Relaxed structures: SnGe3Se4

In SnGe3Se4, every Se atom was replaced by S or Te. Each began in the structure of SnGe3Se4, and the atoms and the lattice relaxed within its symmetry.

SnGe3Se4 (C2/m), unstable to distortion according to a learned potential, relaxed in PBEsol (GPAW):
{"group": "C2/m", "cell": {"a": 13.247, "b": 3.991, "c": 6.957, "beta": 100.28}, "sites": [["Ge", "2d", 0, 0.5, 0.5], ["Ge", "4i", 0.2497, 0, 0.7442], ["Se", "4i", 0.1264, 0, 0.387], ["Se", "4i", 0.1324, 0.5, 0.8653], ["Sn", "2a", 0, 0, 0]]}

SnGe3Se4 (C2/m), unstable to distortion according to a learned potential, relaxed in AM05 (VASP):
{"group": "C2/m", "cell": {"a": 13.277, "b": 4.0, "c": 6.975, "beta": 100.27}, "sites": [["Ge", "2d", 0, 0.5, 0.5], ["Ge", "4i", 0.249, 0, 0.7435], ["Se", "4i", 0.1264, 0, 0.3869], ["Se", "4i", 0.1321, 0.5, 0.8652], ["Sn", "2a", 0, 0, 0]]}

SnGe3S4 (C2/m), unstable to distortion according to a learned potential, relaxed in PBEsol (GPAW):
{"group": "C2/m", "cell": {"a": 12.713, "b": 3.834, "c": 6.722, "beta": 100.5}, "sites": [["Ge", "2d", 0, 0.5, 0.5], ["Ge", "4i", 0.2466, 0, 0.7406], ["S", "4i", 0.1266, 0, 0.3893], ["S", "4i", 0.1318, 0.5, 0.8618], ["Sn", "2a", 0, 0, 0]]}

SnGe3S4 (C2/m), unstable to distortion according to a learned potential, relaxed in AM05 (VASP):
{"group": "C2/m", "cell": {"a": 12.746, "b": 3.845, "c": 6.747, "beta": 100.48}, "sites": [["Ge", "2d", 0, 0.5, 0.5], ["Ge", "4i", 0.2453, 0, 0.7391], ["S", "4i", 0.1267, 0, 0.3894], ["S", "4i", 0.1311, 0.5, 0.861], ["Sn", "2a", 0, 0, 0]]}

SnGe3Te4 (C2/m), unstable to distortion according to a learned potential, relaxed in r2SCAN (VASP):
{"group": "C2/m", "cell": {"a": 14.233, "b": 4.293, "c": 7.46, "beta": 100.2}, "sites": [["Ge", "2d", 0, 0.5, 0.5], ["Ge", "4i", 0.2497, 0, 0.7451], ["Sn", "2a", 0, 0, 0], ["Te", "4i", 0.1263, 0, 0.3861], ["Te", "4i", 0.1319, 0.5, 0.866]]}

SnGe3Te4 (C2/m), unstable to distortion according to a learned potential, relaxed in AM05 (VASP):
{"group": "C2/m", "cell": {"a": 14.094, "b": 4.247, "c": 7.375, "beta": 100.18}, "sites": [["Ge", "2d", 0, 0.5, 0.5], ["Ge", "4i", 0.2473, 0.5, 0.2521], ["Sn", "2a", 0, 0, 0], ["Te", "4i", 0.1263, 0, 0.3869], ["Te", "4i", 0.1328, 0.5, 0.866]]}

SnGe3S4 (C2/m), held on the lattice of SnGe3Se4, relaxed in r2SCAN (VASP):
{"group": "C2/m", "cell": {"a": 13.399, "b": 4.035, "c": 7.085, "beta": 100.44}, "sites": [["Ge", "2d", 0, 0.5, 0.5], ["Ge", "4i", 0.2206, 0, 0.7178], ["S", "4i", 0.1221, 0.5, 0.8465], ["S", "4i", 0.1225, 0, 0.398], ["Sn", "2a", 0, 0, 0]]}

SnGe3S4 (C2/m), held on the lattice of SnGe3Se4, relaxed in PBEsol (GPAW):
{"group": "C2/m", "cell": {"a": 13.248, "b": 3.991, "c": 6.956, "beta": 100.27}, "sites": [["Ge", "2d", 0, 0.5, 0.5], ["Ge", "4i", 0.2318, 0, 0.7262], ["S", "4i", 0.1258, 0, 0.3927], ["S", "4i", 0.1261, 0.5, 0.852], ["Sn", "2a", 0, 0, 0]]}

SnGe3S4 (C2/m), held on the lattice of SnGe3Se4, relaxed in AM05 (VASP):
{"group": "C2/m", "cell": {"a": 13.275, "b": 4.001, "c": 6.975, "beta": 100.27}, "sites": [["Ge", "2d", 0, 0.5, 0.5], ["Ge", "4i", 0.2283, 0, 0.7233], ["S", "4i", 0.1246, 0.5, 0.8503], ["S", "4i", 0.1248, 0, 0.3931], ["Sn", "2a", 0, 0, 0]]}
